Crystal record: Ca4CdTe5 (I4/mmm)

This crystal was built from Ca4PbTe5 (I4/mmm) by replacing Pb by Cd.

Method
r2SCAN: meta-GGA DFT (our DFT code), gave the structure
HSE06: hybrid DFT (VASP), at the r2SCAN geometry
PBEsol: plane-wave DFT (our DFT code), relaxed for itself

Computing times, on virtual CPUs of a shared Intel Xeon server
Method | k-points | One run
r2SCAN (our DFT code) | 6×6×6 | 2.7 min on 2 CPUs
PBEsol (our DFT code) | 6×6×6 | 2.5 min on 1 CPU
SCAN+rVV10 (VASP) | 6×6×6 | not given
r2SCAN+rVV10 (our DFT code) | 6×6×6 | 4.9 min on 1 CPU
DD-RSH-CAM (our DFT code) | 3×3×3 | 4.3 min on 2 CPUs
HSE06 (VASP) | 3×3×3 | not given
One run is the wall time to compute the 10-atom cell from scratch, at fixed geometry with those k-points, plus any analysis of its bands, orbitals and charges, which differs between methods. One run of DD-RSH-CAM (our DFT code) leaves out the run for its permittivity.

A machine-learned potential finds that this structure, once disturbed, distorts and gains at least 6 meV per atom. Spin-orbit coupling is left out of the properties listed below, though the crystal holds Te.

Structure
The crystal is tetragonal (I4/mmm). Its primitive cell in fractional coordinates:
a, b, c = 4.475, 4.475, 16.129 Å; α, β, γ = 97.97°, 82.03°, 90°
Ca 0.1991 0.8009 0.6017
Ca 0.8009 0.1991 0.3983
Ca 0.4013 0.5987 0.1974
Ca 0.5987 0.4013 0.8026
Te 0.5 0.5 0
Te 0.0972 0.9028 0.8056
Te 0.9028 0.0972 0.1944
Te 0.3003 0.6997 0.3995
Te 0.6997 0.3003 0.6005
Cd 0 0 0

Ca has 6 Te at 3.12 to 3.22 Å; Cd has 6 Te at 3.08 to 3.16 Å.

Properties
Property | r2SCAN | HSE06 | PBEsol
Band gap (eV) | 1.02 | 1.24 | 0.65
Formation energy (eV/atom) | −1.601 | n/a | −1.357
Volume per atom (Å³) | 31.68 | n/a | 30.40
Bulk modulus (GPa) | n/a | n/a | 43
Harmonic-mean hole mass (m_e) | 0.44 | n/a | 0.38
Shear modulus (GPa) | n/a | n/a | 25

In r2SCAN the gap is indirect; the valence edge is mainly Te p; the conduction edge is mainly Cd s and Te p.

Stability
At 0 K, r2SCAN finds it unstable, with imaginary vibration at the zone centre (down to 36i cm⁻¹).